Relaxed structures: Ba2WTeO8

In Ba2WTeO8, every Ba atom was replaced by Ca, Sr or Pb. Each began in the structure of Ba2WTeO8, and the atoms and the lattice relaxed within its symmetry.

Ba2WTeO8 (I-4), relaxed in r2SCAN (VASP):
{"group": "I-4", "cell": {"a": 5.676, "c": 12.602}, "sites": [["Ba", "2b", 0, 0, 0.5], ["Ba", "2d", 0, 0.5, 0.75], ["O", "8g", 0.1301, 0.7716, 0.9208], ["O", "8g", 0.1337, 0.2679, 0.3299], ["Te", "2c", 0, 0.5, 0.25], ["W", "2a", 0, 0, 0]]}

Ba2WTeO8 (I-4), relaxed in PBEsol (GPAW):
{"group": "I-4", "cell": {"a": 5.645, "c": 12.528}, "sites": [["Ba", "2b", 0, 0, 0.5], ["Ba", "2d", 0, 0.5, 0.75], ["O", "8g", 0.1311, 0.7722, 0.9207], ["O", "8g", 0.1357, 0.267, 0.3304], ["Te", "2c", 0, 0.5, 0.25], ["W", "2a", 0, 0, 0]]}

Ba2WTeO8 (I-4), relaxed in LAK (VASP):
{"group": "I-4", "cell": {"a": 5.711, "c": 12.687}, "sites": [["Ba", "2b", 0, 0, 0.5], ["Ba", "2d", 0, 0.5, 0.75], ["O", "8g", 0.1298, 0.7722, 0.921], ["O", "8g", 0.1333, 0.2682, 0.3297], ["Te", "2c", 0, 0.5, 0.25], ["W", "2a", 0, 0, 0]]}

Ca2WTeO8 (I-4), relaxed in PBEsol (GPAW):
{"group": "I-4", "cell": {"a": 5.232, "c": 11.244}, "sites": [["Ca", "2b", 0, 0, 0.5], ["Ca", "2d", 0, 0.5, 0.75], ["O", "8g", 0.1594, 0.7596, 0.9139], ["O", "8g", 0.1668, 0.2571, 0.3379], ["Te", "2c", 0, 0.5, 0.25], ["W", "2a", 0, 0, 0]]}

Ca2WTeO8 (I-4), relaxed in LAK (VASP):
{"group": "I-4", "cell": {"a": 5.29, "c": 11.467}, "sites": [["Ca", "2b", 0, 0, 0.5], ["Ca", "2d", 0, 0.5, 0.75], ["O", "8g", 0.1555, 0.7576, 0.9152], ["O", "8g", 0.1614, 0.256, 0.3359], ["Te", "2c", 0, 0.5, 0.25], ["W", "2a", 0, 0, 0]]}

Sr2WTeO8 (I-4), relaxed in PBEsol (GPAW):
{"group": "I-4", "cell": {"a": 5.426, "c": 11.806}, "sites": [["O", "8g", 0.1463, 0.7664, 0.9169], ["O", "8g", 0.1526, 0.2627, 0.3345], ["Sr", "2b", 0, 0, 0.5], ["Sr", "2d", 0, 0.5, 0.75], ["Te", "2c", 0, 0.5, 0.25], ["W", "2a", 0, 0, 0]]}

Sr2WTeO8 (I-4), relaxed in LAK (VASP):
{"group": "I-4", "cell": {"a": 5.485, "c": 12.006}, "sites": [["O", "8g", 0.1435, 0.7651, 0.9178], ["O", "8g", 0.1487, 0.2626, 0.3331], ["Sr", "2b", 0, 0, 0.5], ["Sr", "2d", 0, 0.5, 0.75], ["Te", "2c", 0, 0.5, 0.25], ["W", "2a", 0, 0, 0]]}

Pb2WTeO8 (I-4), relaxed in PBEsol (GPAW):
{"group": "I-4", "cell": {"a": 5.47, "c": 11.887}, "sites": [["O", "8g", 0.1478, 0.7698, 0.9173], ["O", "8g", 0.1545, 0.2658, 0.3347], ["Pb", "2b", 0, 0, 0.5], ["Pb", "2d", 0, 0.5, 0.75], ["Te", "2c", 0, 0.5, 0.25], ["W", "2a", 0, 0, 0]]}

Pb2WTeO8 (I-4), relaxed in LAK (VASP):
{"group": "I-4", "cell": {"a": 5.56, "c": 12.196}, "sites": [["O", "8g", 0.1425, 0.7693, 0.9186], ["O", "8g", 0.1481, 0.2667, 0.3326], ["Pb", "2b", 0, 0, 0.5], ["Pb", "2d", 0, 0.5, 0.75], ["Te", "2c", 0, 0.5, 0.25], ["W", "2a", 0, 0, 0]]}

Pb2WTeO8 (I-4), held on the lattice of Ba2WTeO8, relaxed in r2SCAN (VASP):
{"group": "I-4", "cell": {"a": 5.677, "c": 12.603}, "sites": [["O", "8g", 0.1332, 0.7697, 0.9215], ["O", "8g", 0.1389, 0.2655, 0.3293], ["Pb", "2b", 0, 0, 0.5], ["Pb", "2d", 0, 0.5, 0.75], ["Te", "2c", 0, 0.5, 0.25], ["W", "2a", 0, 0, 0]]}

Pb2WTeO8 (I-4), held on the lattice of Ba2WTeO8, relaxed in PBEsol (GPAW):
{"group": "I-4", "cell": {"a": 5.645, "c": 12.528}, "sites": [["O", "8g", 0.1347, 0.7704, 0.9214], ["O", "8g", 0.1417, 0.2646, 0.3298], ["Pb", "2b", 0, 0, 0.5], ["Pb", "2d", 0, 0.5, 0.75], ["Te", "2c", 0, 0.5, 0.25], ["W", "2a", 0, 0, 0]]}

Pb2WTeO8 (I-4), held on the lattice of Ba2WTeO8, relaxed in LAK (VASP):
{"group": "I-4", "cell": {"a": 5.711, "c": 12.687}, "sites": [["O", "8g", 0.1331, 0.7708, 0.9216], ["O", "8g", 0.1386, 0.2664, 0.3292], ["Pb", "2b", 0, 0, 0.5], ["Pb", "2d", 0, 0.5, 0.75], ["Te", "2c", 0, 0.5, 0.25], ["W", "2a", 0, 0, 0]]}
